Relaxed structures from a DFT study of interstitial Ta in SnO (P4/nmm)

They can include metastable forms and reference structures, such as a clean host or a free molecule. Learned potentials proposed many of the starting structures, and made any amorphous part.

A periodic cell (24 O, 24 Sn and 1 Ta atoms, charge +2, net moment 1 μB), relaxed in HSE06:
49
Lattice="7.5891 -3.7946 4.7668 3.7946 7.5891 -4.7668 -3.7946 7.5891 4.7668" pbc="T T T"
Sn 2.892 10.437 -1.217
Sn 6.637 6.617 -1.118
Sn 2.844 6.561 -1.007
O 1.017 10.472 -0.181
O 10.425 4.709 0.037
O 8.552 6.638 0.031
O 2.842 8.523 -0.02
O 6.605 8.53 -0.005
O 4.736 10.419 0.012
O 6.643 4.752 0.081
O 0.932 6.64 0.088
O 4.748 6.619 0.089
Ta 2.826 2.825 0.176
O 4.754 2.817 0.403
O 2.843 0.915 0.493
O 0.908 2.822 0.457
O 2.813 4.742 0.459
Sn 0.94 8.6 1.007
Sn 0.997 12.355 1.023
Sn 8.558 4.734 1.173
Sn 4.728 8.573 1.166
Sn 0.718 0.681 1.371
Sn 4.991 0.751 1.411
Sn 4.964 4.949 1.405
Sn 0.704 4.956 1.411
Sn -0.961 10.431 2.271
Sn 6.677 6.675 3.521
Sn 6.644 10.488 3.499
Sn 2.783 2.802 3.603
Sn 6.685 2.799 3.566
Sn 2.788 6.692 3.563
Sn -0.918 6.751 3.702
Sn 2.807 10.454 3.713
Sn 6.688 -0.962 3.762
O 4.712 2.808 4.596
O 2.782 4.739 4.617
O 6.652 4.696 4.581
O 4.7 6.642 4.563
O 6.669 8.605 4.56
O -0.89 4.791 4.677
O -2.858 6.689 4.697
O 4.738 10.447 4.728
O 6.646 0.975 4.824
O 0.98 6.695 4.84
O 2.868 8.543 4.821
Sn 4.709 4.711 5.726
Sn 4.823 8.539 5.742
Sn 4.696 0.985 5.881
Sn 0.957 4.73 5.874

A periodic cell (24 O, 24 Sn and 1 Ta atoms, charge +1, net moment 2 μB), relaxed in HSE06:
49
Lattice="7.5891 -3.7946 4.7668 3.7946 7.5891 -4.7668 -3.7946 7.5891 4.7668" pbc="T T T"
Sn 2.888 10.435 -1.23
Sn 6.632 6.612 -1.112
Sn 2.864 6.504 -1.05
O 1.042 10.457 -0.158
O 2.887 8.494 -0.107
O 10.435 4.707 0.026
O 0.947 6.593 0.008
O 8.554 6.63 0.026
O 6.596 8.521 0.01
O 4.721 10.427 0.016
Ta 2.825 2.828 0.128
O 6.635 4.757 0.082
O 4.751 6.594 0.092
O 4.765 2.846 0.434
O 2.848 0.914 0.53
O 0.898 2.818 0.471
O 2.83 4.746 0.508
Sn 0.993 8.557 1.04
Sn 0.999 12.353 1.024
Sn 8.555 4.715 1.141
Sn 4.701 8.554 1.142
Sn 0.728 0.695 1.377
Sn 5 0.769 1.393
Sn 4.951 4.925 1.426
Sn 0.723 4.966 1.399
Sn -0.947 10.439 2.286
Sn 6.644 10.486 3.493
Sn 2.788 2.81 3.623
Sn 6.671 2.808 3.566
Sn 2.8 6.684 3.554
Sn 6.67 6.665 3.575
Sn -0.918 6.79 3.701
Sn 2.761 10.472 3.674
Sn 6.716 -0.955 3.76
O 4.696 2.807 4.646
O 6.656 4.684 4.627
O 4.69 6.652 4.605
O 6.662 8.624 4.585
O 4.721 10.489 4.634
O 2.781 4.732 4.654
O -0.892 4.807 4.66
O -2.851 6.703 4.702
O 2.824 8.559 4.739
O 6.635 0.974 4.825
O 0.981 6.692 4.833
Sn 4.713 4.724 5.766
Sn 4.785 8.59 5.777
Sn 4.7 0.97 5.896
Sn 0.94 4.74 5.873

A periodic cell (24 O, 24 Sn and 1 Ta atoms, net moment 1 μB), relaxed in HSE06:
49
Lattice="7.5891 -3.7946 4.7668 3.7946 7.5891 -4.7668 -3.7946 7.5891 4.7668" pbc="T T T"
Sn 2.886 10.437 -1.24
Sn 2.853 6.464 -1.053
Sn 6.637 6.631 -1.117
O 2.871 8.47 -0.132
O 1.071 10.474 -0.137
O 10.412 4.704 0.029
O 0.95 6.578 0.018
O 8.557 6.646 0.037
O 6.576 8.518 0.045
O 4.69 10.397 0.026
Ta 2.835 2.828 0.087
O 6.633 4.778 0.079
O 4.739 6.58 0.075
O 0.9 2.806 0.45
O 2.873 0.911 0.538
O 4.785 2.851 0.462
O 2.831 4.743 0.553
Sn 8.547 4.724 1.147
Sn 4.669 8.537 1.139
Sn 1.001 8.56 1.053
Sn 1.036 12.384 1.072
Sn 0.747 0.679 1.346
Sn 4.993 0.775 1.393
Sn 4.947 4.926 1.429
Sn 0.73 4.95 1.4
Sn -0.905 10.465 2.297
Sn 6.622 10.478 3.482
Sn 2.774 2.8 3.622
Sn 6.664 2.809 3.566
Sn 2.8 6.668 3.561
Sn 6.673 6.673 3.627
Sn -0.913 6.82 3.651
Sn 2.754 10.474 3.693
Sn 6.721 -0.965 3.758
O 4.702 2.765 4.59
O 2.728 4.721 4.617
O -0.853 4.82 4.58
O 4.673 6.64 4.63
O -2.844 6.756 4.604
O 6.664 8.65 4.623
O 6.669 4.668 4.652
O 2.829 8.559 4.741
O 4.698 10.49 4.675
O 6.647 0.961 4.812
O 0.982 6.718 4.823
Sn 0.922 4.746 5.832
Sn 4.731 4.727 5.848
Sn 4.783 8.576 5.806
Sn 4.703 0.99 5.884

A periodic cell (24 O, 24 Sn and 1 Ta atoms, charge -1), relaxed in HSE06:
49
Lattice="7.5891 -3.7946 4.7668 3.7946 7.5891 -4.7668 -3.7946 7.5891 4.7668" pbc="T T T"
Sn 2.861 6.506 -1.237
Sn 2.893 10.543 -1.186
Sn 6.583 6.566 -1.037
O 2.892 4.396 -0.71
O 2.905 8.623 -0.119
O 1.073 10.503 -0.074
O 4.697 2.494 0.033
O 1.12 6.604 0.018
O 6.523 8.523 0.011
O 8.472 2.879 0.064
O 10.31 4.691 0.095
O 4.572 6.551 0.106
O 8.506 6.678 0.106
O 4.728 10.512 0.081
O 6.54 4.716 0.191
O 0.843 2.606 0.425
Ta 2.781 3.041 0.612
O 2.847 0.988 0.923
Sn 1.093 8.578 1.034
Sn 4.662 8.551 1.134
Sn 0.967 12.375 1.077
Sn 8.494 4.726 1.234
Sn 4.964 0.797 1.326
Sn 0.758 0.689 1.404
Sn 4.796 4.97 1.581
Sn 0.811 5.116 1.569
Sn -0.888 10.198 2.635
Sn 6.678 6.617 3.485
Sn 2.888 6.706 3.537
Sn 2.743 2.841 3.635
Sn 6.727 2.782 3.62
Sn -0.903 6.858 3.569
Sn 6.585 10.493 3.604
Sn 2.759 10.454 3.743
Sn 6.753 -0.976 3.851
O 4.665 2.824 4.625
O 6.747 4.669 4.719
O 2.81 4.769 4.655
O -0.903 4.884 4.711
O 4.814 6.587 4.653
O -2.91 6.729 4.707
O 1 6.766 4.74
O 3 8.488 4.715
O 6.629 8.608 4.658
O 6.701 1.004 4.923
Sn 4.711 4.704 5.769
Sn 0.916 4.854 5.884
Sn 4.857 8.506 5.852
Sn 4.716 0.985 5.95

A periodic cell (24 O, 24 Sn and 1 Ta atoms, charge -3), relaxed in HSE06:
49
Lattice="7.5891 -3.7946 4.7668 3.7946 7.5891 -4.7668 -3.7946 7.5891 4.7668" pbc="T T T"
Sn 6.574 6.51 -1.126
Sn 2.92 10.454 -1.087
Sn 2.795 6.473 -1.045
O 4.475 2.941 -0.807
O 2.985 8.446 -0.093
O 8.549 6.591 -0.024
O 0.832 6.783 0.047
O 6.577 8.426 0.012
O 1.16 10.422 0.037
O 0.874 14.173 0.009
O 6.626 4.618 0.131
O 4.715 6.452 0.072
O 4.785 10.404 0.116
O 2.501 4.784 0.22
O 2.659 0.795 0.493
Ta 3.092 2.81 0.496
O 1.041 2.808 0.801
Sn 8.618 4.749 1.12
Sn 4.706 8.427 1.154
Sn 0.858 12.257 1.198
Sn 1.022 8.605 1.267
Sn 0.757 0.734 1.413
Sn 0.787 4.92 1.417
Sn 5.134 0.935 1.506
Sn 4.933 4.799 1.524
Sn -1.008 10.298 2.521
Sn 6.499 6.592 3.509
Sn 2.787 6.807 3.545
Sn 2.859 10.539 3.512
Sn 2.779 2.741 3.636
Sn 6.676 2.864 3.614
Sn 6.695 10.436 3.564
Sn 6.889 -0.899 3.658
Sn -0.968 6.821 3.794
O 2.826 4.683 4.586
O 6.465 4.732 4.633
O 4.662 2.717 4.682
O 4.638 6.733 4.728
O 6.6 8.607 4.691
O 2.844 8.799 4.728
O 4.844 10.577 4.66
O 6.735 -2.816 4.792
O -0.778 4.859 4.756
O 6.713 0.924 4.866
O 1.074 6.804 4.859
Sn 4.639 4.684 5.789
Sn 4.721 0.861 5.91
Sn 1.011 4.832 5.886
Sn 4.818 8.652 5.9

A periodic cell (24 O, 24 Sn and 1 Ta atoms, charge -2, net moment 1 μB), relaxed in HSE06:
49
Lattice="7.5891 -3.7946 4.7668 3.7946 7.5891 -4.7668 -3.7946 7.5891 4.7668" pbc="T T T"
Sn 6.596 6.524 -1.113
Sn 2.916 10.454 -1.122
Sn 2.826 6.47 -1.034
O 4.474 2.916 -0.783
O 1.087 10.449 -0.066
O 8.635 2.945 -0.05
O 8.553 6.582 0
O 0.855 6.752 0.005
O 6.607 8.441 -0.002
O 2.937 8.485 -0.047
O 0.878 14.153 0.026
O 6.622 4.61 0.125
O 4.723 6.476 0.103
O 4.793 10.412 0.086
O 2.503 4.755 0.215
O 2.629 0.814 0.451
Ta 3.087 2.808 0.541
O 1.004 2.809 0.797
Sn 8.61 4.743 1.146
Sn 0.964 8.612 1.128
Sn 4.721 8.454 1.156
Sn 0.916 12.277 1.167
Sn 0.747 0.734 1.425
Sn 0.766 4.927 1.393
Sn 5.107 0.887 1.532
Sn 4.971 4.788 1.54
Sn -1.036 10.343 2.56
Sn 6.577 6.655 3.523
Sn 2.857 10.513 3.53
Sn 2.797 2.763 3.628
Sn 6.684 2.869 3.584
Sn 2.787 6.778 3.58
Sn 6.688 10.433 3.581
Sn 6.884 -0.925 3.671
Sn -0.967 6.803 3.792
O 2.817 4.729 4.58
O 4.686 2.769 4.655
O 6.564 4.762 4.667
O 4.65 6.72 4.728
O 6.613 8.579 4.699
O 6.72 -2.851 4.811
O 6.697 0.946 4.826
O -0.817 4.814 4.781
O 2.837 8.771 4.758
O 1.034 6.783 4.865
Sn 4.663 4.705 5.777
Sn 4.732 0.879 5.906
Sn 1.005 4.811 5.902
Sn 4.789 8.647 5.878

A periodic cell (24 O, 24 Sn and 1 Ta atoms, charge +1), relaxed in HSE06:
49
Lattice="7.5891 -3.7946 4.7668 3.7946 7.5891 -4.7668 -3.7946 7.5891 4.7668" pbc="T T T"
Sn 2.888 10.437 -1.228
Sn 6.646 6.634 -1.121
Sn 2.832 6.536 -1.009
O 1.044 10.488 -0.165
O 8.508 2.858 0.006
O 10.398 4.699 0.036
O 2.829 8.501 -0.039
O 6.591 8.527 0.035
O 4.707 10.388 0.025
Ta 2.831 2.823 0.126
O 6.646 4.773 0.083
O 0.936 6.632 0.105
O 4.736 6.602 0.074
O 0.902 2.801 0.436
O 4.773 2.825 0.429
O 2.869 0.912 0.513
O 2.803 4.739 0.513
Sn 0.948 8.605 1.025
Sn 1.028 12.386 1.061
Sn 8.556 4.743 1.183
Sn 4.704 8.557 1.171
Sn 0.738 0.668 1.333
Sn 4.976 0.757 1.411
Sn 0.716 4.941 1.41
Sn 4.956 4.943 1.405
Sn -0.925 10.46 2.274
Sn 6.625 10.479 3.485
Sn 2.77 2.791 3.596
Sn 6.68 2.802 3.57
Sn 2.79 6.68 3.569
Sn 6.678 6.683 3.564
Sn -0.911 6.77 3.649
Sn 2.806 10.455 3.738
Sn 6.692 -0.973 3.758
O 4.717 2.767 4.546
O 2.728 4.728 4.581
O 6.663 4.687 4.602
O -0.847 4.801 4.597
O 4.684 6.634 4.584
O -2.848 6.744 4.59
O 6.667 8.629 4.593
O 4.766 -0.935 4.813
O 6.664 0.964 4.807
O 0.981 6.719 4.829
O 2.87 8.543 4.826
Sn 0.939 4.737 5.839
Sn 4.717 4.711 5.797
Sn 4.817 8.53 5.772
Sn 4.709 1.002 5.875

A periodic cell (24 O, 24 Sn and 1 Ta atoms, charge +3), relaxed in DD-RSH-CAM:
49
Lattice="7.5891 -3.7946 4.7668 3.7946 7.5891 -4.7668 -3.7946 7.5891 4.7668" pbc="T T T"
Sn 2.89 10.449 -1.187
Sn 6.638 6.622 -1.098
Sn 2.864 6.592 -0.989
O 0.985 10.446 -0.21
O 8.534 6.631 0.025
O 2.853 8.549 -0.001
O 6.642 4.739 0.071
O 10.439 4.721 0.06
O 0.933 6.648 0.062
O 4.766 6.651 0.105
O 0.913 14.224 0.065
Ta 2.827 2.828 0.236
O 2.807 0.907 0.449
O 4.746 2.794 0.36
O 2.843 4.747 0.371
O 0.907 2.85 0.455
Sn 0.937 8.591 0.967
Sn 0.929 12.285 0.992
Sn 8.552 4.731 1.149
Sn 4.748 8.599 1.139
Sn 0.706 0.706 1.394
Sn 5.006 0.732 1.371
Sn 0.689 4.972 1.382
Sn 4.972 4.959 1.369
Sn -1.009 10.383 2.267
Sn 6.681 6.672 3.476
Sn 6.672 10.502 3.545
Sn 2.809 2.835 3.637
Sn 6.678 2.793 3.574
Sn 2.791 6.681 3.576
Sn 2.828 10.45 3.714
Sn 6.664 -0.954 3.787
Sn -0.953 6.695 3.788
O 6.654 4.699 4.538
O 4.722 6.654 4.525
O 6.668 8.585 4.517
O 2.829 0.961 4.73
O 4.715 2.857 4.668
O 2.842 4.757 4.688
O 4.764 10.443 4.699
O 6.618 0.987 4.838
O 0.969 2.873 4.766
O -0.95 4.76 4.783
O 0.973 6.648 4.843
O 2.875 8.525 4.812
Sn 4.754 4.753 5.643
Sn 4.832 8.543 5.694
Sn 4.684 0.974 5.885
Sn 0.961 4.724 5.907

A periodic cell (24 O, 24 Sn and 1 Ta atoms, charge +2, net moment 1 μB), relaxed in DD-RSH-CAM:
49
Lattice="7.5891 -3.7946 4.7668 3.7946 7.5891 -4.7668 -3.7946 7.5891 4.7668" pbc="T T T"
Sn 2.89 10.437 -1.202
Sn 6.64 6.623 -1.098
Sn 2.847 6.567 -0.989
O 1.019 10.467 -0.187
O 10.422 4.707 0.044
O 8.55 6.64 0.039
O 2.836 8.524 -0.016
O 6.606 8.535 -0.002
O 4.737 10.418 0.007
O 6.644 4.757 0.084
O 0.93 6.648 0.088
O 4.75 6.623 0.091
Ta 2.827 2.827 0.165
O 0.906 2.825 0.447
O 4.756 2.815 0.4
O 2.81 4.743 0.449
O 2.847 0.914 0.476
Sn 0.939 8.601 0.997
Sn 0.994 12.345 1.003
Sn 4.726 8.575 1.144
Sn 8.556 4.734 1.155
Sn 0.726 0.689 1.347
Sn 4.992 0.749 1.385
Sn 4.961 4.949 1.382
Sn 0.707 4.96 1.389
Sn -0.959 10.436 2.254
Sn 6.672 6.673 3.544
Sn 6.644 10.485 3.521
Sn 2.786 2.804 3.614
Sn 6.675 2.803 3.585
Sn 2.793 6.683 3.582
Sn -0.915 6.736 3.722
Sn 2.814 10.456 3.738
Sn 6.677 -0.962 3.781
O 4.708 2.813 4.609
O 2.784 4.734 4.627
O 6.654 4.693 4.582
O 4.695 6.647 4.566
O 6.663 8.606 4.559
O -0.891 4.784 4.685
O -2.856 6.682 4.705
O 4.737 10.442 4.737
O 6.642 0.979 4.827
O 0.987 6.686 4.84
O 2.875 8.54 4.822
Sn 4.713 4.719 5.71
Sn 4.825 8.539 5.736
Sn 4.695 0.984 5.87
Sn 0.956 4.726 5.859

A periodic cell (24 O, 24 Sn and 1 Ta atoms, charge +1, net moment 2 μB), relaxed in DD-RSH-CAM:
49
Lattice="7.5891 -3.7946 4.7668 3.7946 7.5891 -4.7668 -3.7946 7.5891 4.7668" pbc="T T T"
Sn 2.89 10.434 -1.213
Sn 6.634 6.617 -1.093
Sn 2.864 6.514 -1.025
O 1.047 10.457 -0.164
O 2.886 8.497 -0.1
O 10.433 4.707 0.034
O 0.942 6.598 0.01
O 8.551 6.633 0.032
O 6.596 8.525 0.01
O 4.726 10.426 0.01
Ta 2.826 2.829 0.116
O 6.636 4.763 0.084
O 4.756 6.599 0.093
O 4.765 2.848 0.426
O 2.85 0.914 0.512
O 0.9 2.819 0.458
O 2.83 4.746 0.497
Sn 0.991 8.56 1.021
Sn 1 12.346 1.007
Sn 8.552 4.718 1.125
Sn 4.702 8.557 1.122
Sn 0.737 0.703 1.352
Sn 4.994 0.773 1.365
Sn 4.945 4.922 1.402
Sn 0.728 4.963 1.375
Sn -0.948 10.441 2.28
Sn 6.643 10.485 3.517
Sn 2.79 2.811 3.629
Sn 6.662 2.81 3.588
Sn 2.803 6.678 3.577
Sn 6.666 6.663 3.605
Sn -0.915 6.775 3.722
Sn 2.77 10.472 3.7
Sn 6.707 -0.956 3.78
O 6.653 4.678 4.628
O 4.684 6.651 4.606
O 6.662 8.628 4.585
O 4.722 10.489 4.647
O 4.689 2.809 4.655
O 2.783 4.724 4.659
O -0.891 4.8 4.669
O -2.849 6.697 4.71
O 2.828 8.557 4.744
O 6.629 0.975 4.83
O 0.986 6.685 4.836
Sn 4.713 4.728 5.749
Sn 4.788 8.587 5.76
Sn 4.696 0.971 5.883
Sn 0.942 4.735 5.856

A periodic cell (24 O, 24 Sn and 1 Ta atoms, net moment 1 μB), relaxed in DD-RSH-CAM:
49
Lattice="7.5891 -3.7946 4.7668 3.7946 7.5891 -4.7668 -3.7946 7.5891 4.7668" pbc="T T T"
Sn 2.889 10.436 -1.222
Sn 6.638 6.63 -1.1
Sn 2.856 6.473 -1.036
O 2.873 8.47 -0.121
O 1.077 10.472 -0.141
O 10.41 4.705 0.037
O 0.95 6.581 0.019
O 8.555 6.646 0.042
O 6.578 8.518 0.041
O 4.696 10.394 0.021
Ta 2.837 2.83 0.078
O 6.633 4.78 0.082
O 4.744 6.583 0.076
O 0.904 2.807 0.437
O 4.784 2.853 0.449
O 2.875 0.916 0.517
O 2.833 4.744 0.534
Sn 1.001 8.556 1.033
Sn 8.545 4.726 1.135
Sn 4.677 8.539 1.122
Sn 1.039 12.383 1.054
Sn 0.754 0.688 1.326
Sn 4.985 0.78 1.372
Sn 0.737 4.948 1.378
Sn 4.943 4.924 1.407
Sn -0.904 10.467 2.284
Sn 6.623 10.478 3.506
Sn 2.779 2.8 3.638
Sn 6.657 2.808 3.587
Sn 2.8 6.665 3.582
Sn 6.667 6.671 3.653
Sn -0.91 6.81 3.671
Sn 2.756 10.475 3.713
Sn 6.714 -0.964 3.778
O 4.698 2.762 4.599
O 2.727 4.718 4.618
O -0.848 4.816 4.587
O 4.664 6.64 4.633
O -2.842 6.753 4.612
O 6.657 8.655 4.624
O 6.664 4.66 4.654
O 2.828 8.56 4.747
O 4.693 10.492 4.685
O 6.645 0.962 4.819
O 0.985 6.714 4.827
Sn 0.927 4.742 5.816
Sn 4.728 4.726 5.833
Sn 4.778 8.58 5.789
Sn 4.7 0.988 5.87

A periodic cell (24 O, 24 Sn and 1 Ta atoms, charge -1), relaxed in DD-RSH-CAM:
49
Lattice="7.5891 -3.7946 4.7668 3.7946 7.5891 -4.7668 -3.7946 7.5891 4.7668" pbc="T T T"
Sn 2.867 6.486 -1.22
Sn 2.891 10.525 -1.172
Sn 6.597 6.58 -1.018
O 2.926 4.386 -0.722
O 2.893 8.634 -0.093
O 1.073 10.508 -0.073
O 1.12 6.605 0.019
O 6.53 8.534 0.013
O 4.726 2.5 0.115
O 8.448 2.876 0.076
O 10.301 4.683 0.121
O 4.573 6.567 0.104
O 8.51 6.68 0.119
O 6.544 4.735 0.187
O 0.861 2.576 0.415
Ta 2.791 3.034 0.595
O 2.855 1.01 0.918
Sn 1.068 8.583 1.009
Sn 0.967 12.383 1.046
Sn 4.664 8.563 1.111
Sn 8.486 4.722 1.228
Sn 4.945 0.776 1.329
Sn 0.781 0.683 1.393
Sn 0.82 5.113 1.55
Sn 4.811 4.996 1.56
Sn -0.915 10.253 2.602
Sn 6.672 6.627 3.494
Sn 2.756 2.845 3.647
Sn 6.726 2.769 3.633
Sn 2.878 6.704 3.555
Sn -0.893 6.822 3.565
Sn 6.578 10.502 3.632
Sn 2.737 10.452 3.786
Sn 6.756 -0.987 3.887
O 4.668 2.833 4.633
O 4.808 6.586 4.627
O 6.74 4.667 4.688
O 2.821 4.768 4.657
O -0.899 4.872 4.697
O -2.924 6.721 4.717
O 0.998 6.754 4.741
O 2.989 8.473 4.717
O 6.608 8.623 4.661
O 0.946 2.92 4.827
O 6.704 1.003 4.931
Sn 4.719 4.711 5.739
Sn 4.835 8.505 5.826
Sn 4.718 0.985 5.934
Sn 0.92 4.838 5.859

A periodic cell (24 O, 24 Sn and 1 Ta atoms, charge -3), relaxed in DD-RSH-CAM:
49
Lattice="7.5891 -3.7946 4.7668 3.7946 7.5891 -4.7668 -3.7946 7.5891 4.7668" pbc="T T T"
Sn 2.74 6.514 -1.053
Sn 6.492 6.484 -1.129
Sn 2.995 10.521 -1.031
O 4.475 2.989 -0.907
O 8.595 3.047 -0.091
O 4.632 6.428 0.025
O 2.981 8.438 -0.048
O 0.963 14.155 -0.036
O 6.612 4.694 0.143
O 2.42 4.756 0.073
O 0.822 6.884 0.122
O 6.559 8.303 0.091
O 4.816 10.345 0.193
O 1.353 10.503 0.16
Ta 3.094 2.811 0.402
O 2.721 0.805 0.465
O 1.117 2.781 0.832
Sn 8.628 4.771 1.109
Sn 4.713 8.399 1.176
Sn 0.758 12.276 1.188
Sn 1.247 8.634 1.31
Sn 0.808 0.732 1.382
Sn 5.149 0.984 1.447
Sn 0.808 4.866 1.391
Sn 4.873 4.837 1.484
Sn -0.963 10.144 2.407
Sn 6.333 6.508 3.514
Sn 2.793 6.842 3.511
Sn 2.883 10.609 3.508
Sn 6.715 -0.884 3.577
Sn 6.702 10.49 3.621
Sn 2.772 2.666 3.708
Sn 6.668 2.832 3.698
Sn -0.913 6.797 3.8
O 6.173 4.665 4.547
O 2.831 4.612 4.617
O 4.839 -0.997 4.698
O -0.602 4.895 4.723
O 4.563 6.81 4.706
O 2.85 8.875 4.71
O 6.764 -2.873 4.833
O 4.609 2.594 4.788
O 6.569 8.757 4.768
O 6.741 0.926 4.856
O 1.172 6.835 4.869
Sn 4.551 4.585 5.82
Sn 4.728 0.787 5.935
Sn 1.081 4.865 5.902
Sn 4.765 8.687 5.859

A periodic cell (24 O, 24 Sn and 1 Ta atoms, charge -2, net moment 1 μB), relaxed in DD-RSH-CAM:
49
Lattice="7.5891 -3.7946 4.7668 3.7946 7.5891 -4.7668 -3.7946 7.5891 4.7668" pbc="T T T"
Sn 6.6 6.532 -1.098
Sn 2.919 10.448 -1.1
Sn 2.832 6.467 -1.011
O 4.461 2.91 -0.788
O 1.103 10.442 -0.059
O 8.634 2.937 -0.043
O 8.546 6.579 0.005
O 0.848 6.751 -0.001
O 2.937 8.476 -0.034
O 6.61 8.45 -0.008
O 0.881 14.151 0.041
O 6.628 4.611 0.112
O 4.739 6.483 0.101
O 4.796 10.408 0.083
O 2.51 4.769 0.238
O 2.613 0.829 0.433
Ta 3.069 2.812 0.516
O 1.008 2.821 0.787
Sn 8.606 4.736 1.128
Sn 4.727 8.455 1.138
Sn 0.965 8.603 1.106
Sn 0.92 12.277 1.143
Sn 0.756 0.756 1.404
Sn 0.762 4.916 1.374
Sn 5.118 0.883 1.523
Sn 4.995 4.793 1.518
Sn -1.012 10.349 2.532
Sn 6.566 6.649 3.546
Sn 2.796 2.769 3.639
Sn 6.681 2.868 3.599
Sn 2.782 6.769 3.604
Sn 6.692 10.436 3.613
Sn 2.834 10.506 3.558
Sn 6.861 -0.922 3.69
Sn -0.967 6.804 3.82
O 2.82 4.723 4.594
O 4.679 2.778 4.656
O 6.555 4.753 4.658
O 4.648 6.718 4.72
O 6.612 8.586 4.703
O 6.714 -2.853 4.826
O 6.69 0.947 4.826
O -0.813 4.815 4.782
O 2.84 8.764 4.766
O 1.037 6.779 4.878
Sn 4.669 4.705 5.761
Sn 4.728 0.881 5.88
Sn 1.001 4.805 5.884
Sn 4.79 8.646 5.857

A periodic cell (24 O, 24 Sn and 1 Ta atoms, charge +1), relaxed in DD-RSH-CAM:
49
Lattice="7.5891 -3.7946 4.7668 3.7946 7.5891 -4.7668 -3.7946 7.5891 4.7668" pbc="T T T"
Sn 2.89 10.437 -1.211
Sn 6.647 6.635 -1.104
Sn 2.835 6.542 -0.994
O 1.047 10.485 -0.167
O 8.501 2.86 0.009
O 10.398 4.7 0.043
O 2.831 8.501 -0.034
O 6.594 8.527 0.033
O 4.712 10.386 0.021
Ta 2.831 2.826 0.117
O 6.645 4.775 0.086
O 0.936 6.633 0.102
O 4.739 6.605 0.076
O 8.56 6.653 0.05
O 0.909 2.804 0.427
O 4.769 2.826 0.419
O 2.873 0.919 0.492
O 2.803 4.737 0.495
Sn 0.95 8.599 1.004
Sn 1.032 12.387 1.043
Sn 8.554 4.742 1.169
Sn 4.709 8.559 1.154
Sn 0.744 0.676 1.314
Sn 4.97 0.762 1.39
Sn 0.722 4.942 1.39
Sn 4.953 4.943 1.386
Sn -0.92 10.464 2.264
Sn 6.628 10.478 3.507
Sn 2.775 2.791 3.613
Sn 6.671 2.803 3.592
Sn 2.791 6.675 3.59
Sn 6.673 6.68 3.588
Sn -0.908 6.762 3.669
Sn 6.687 -0.971 3.78
Sn 2.803 10.456 3.757
O 4.714 2.765 4.558
O 2.727 4.724 4.586
O 6.66 4.68 4.606
O -0.843 4.798 4.603
O 4.677 6.635 4.589
O -2.847 6.741 4.599
O 6.66 8.631 4.594
O 6.661 0.965 4.815
O 0.984 6.715 4.833
O 2.868 8.544 4.827
Sn 0.943 4.733 5.825
Sn 4.713 4.708 5.782
Sn 4.81 8.536 5.753
Sn 4.707 0.998 5.863

A periodic cell (24 O and 24 Sn atoms), relaxed in HSE06:
48
Lattice="7.5891 -3.7946 4.7668 3.7946 7.5891 -4.7668 -3.7946 7.5891 4.7668" pbc="T T T"
Sn 6.662 6.647 -1.154
Sn 2.865 6.654 -1.154
Sn 2.859 2.862 -1.15
Sn 2.872 10.446 -1.149
O 0.974 2.861 0
O 4.751 2.865 -0.015
O 2.859 4.767 -0.015
O 6.668 4.754 -0.001
O 4.768 6.644 -0.013
O 0.968 6.664 -0.007
O 2.883 8.549 -0.014
O 0.98 10.447 -0.017
Sn 0.973 0.966 1.131
Sn 4.757 0.969 1.126
Sn 0.971 4.761 1.125
Sn 4.764 4.757 1.127
Sn 8.57 4.758 1.125
Sn 4.774 8.548 1.129
Sn 0.977 8.553 1.127
Sn 0.969 12.347 1.124
Sn 6.663 -0.934 3.623
Sn 2.869 2.854 3.623
Sn 6.668 2.863 3.619
Sn -0.928 6.655 3.615
Sn 2.863 6.662 3.615
Sn 6.654 6.654 3.62
Sn 6.668 10.448 3.621
Sn 2.863 10.453 3.621
O 6.673 -2.832 4.749
O 2.866 4.756 4.745
O 4.771 -0.937 4.751
O 2.875 0.952 4.753
O 6.665 0.969 4.752
O 0.977 2.857 4.762
O 4.768 2.858 4.757
O -0.917 4.758 4.755
O 6.653 4.766 4.762
O -2.824 6.648 4.761
O 0.973 6.663 4.759
O 4.748 6.661 4.763
O -0.935 8.546 4.751
O 6.656 8.544 4.758
O 2.858 8.569 4.759
O 4.775 10.452 4.752
Sn 4.771 0.96 5.894
Sn 0.976 4.76 5.893
Sn 4.761 4.762 5.893
Sn 4.76 8.559 5.895
